Computed properties of Zr4Ta4HgAu3 (I4mm)

This crystal was derived from ZrTaAg (P4/nmm) by replacing 75% of the Ag by Au in an ordered pattern, then replacing Ag by Hg.

The DFT code relaxed the cell in r2SCAN, with the DFT code's soft PAW datasets, plane waves to 500 eV, Gaussian smearing of 0.1 eV. A copy was also relaxed with the hybrid HSE06 and PBEsol.

Computing times, on virtual CPUs of a shared AMD EPYC server
Method | k-points | One run
r2SCAN | 6×6×6 | 1.7 min on 1 CPU
PBEsol | 6×6×6 | 63 s on 1 CPU
r2SCAN+D3(BJ)-ATM | 6×6×6 | 76 s on 1 CPU
HSE06 | 6×6×6 | 95 s on 12 CPUs
One run is the wall time to compute the 12-atom cell from scratch, at fixed geometry with those k-points, plus any analysis of its bands, orbitals and charges, which differs between methods.

HSE06 tends to make a metal's bands too wide and its moments too large, so a GGA is often nearer to measurement. The density of states is a broadened average over interpolated bands, and can be 20% or more from the value at the Fermi level itself.

Property | Method and value
Formation energy (eV/atom) | r2SCAN gives −0.280, HSE06 gives −0.278, PBEsol gives −0.284
Volume per atom (Å³) | r2SCAN gives 19.44, HSE06 gives 19.40, PBEsol gives 18.91
Bulk modulus (GPa) | PBEsol gives 158
Density of states within 0.4 eV of E_F (states/eV per atom) | r2SCAN gives 0.79, HSE06 gives 0.66, PBEsol gives 0.83
Shear modulus (GPa) | PBEsol gives 58
Debye temperature from elasticity (K) | PBEsol gives 257

It has no band gap in r2SCAN, and the states at the Fermi level are mainly Zr d and Ta d. It has none in HSE06 either.

At 0 K, r2SCAN finds no imaginary vibration at the zone centre.

data_Zr4Ta4HgAu3
_symmetry_space_group_name_H-M 'I4mm'
_symmetry_Int_Tables_number 107
_cell_length_a 4.921
_cell_length_b 4.921
_cell_length_c 19.262
_cell_angle_alpha 90
_cell_angle_beta 90
_cell_angle_gamma 90
loop_
_atom_site_label
_atom_site_fract_x
_atom_site_fract_y
_atom_site_fract_z
Zr1 0 0.5 0.3725
Zr2 0 0 0.6279
Zr3 0 0 0.1307
Au1 0 0.5 0.2068
Au2 0 0 0.2939
Hg1 0 0 0.7881
Ta1 0 0.5 0.0376
Ta2 0 0 0.4635
Ta3 0 0 0.9619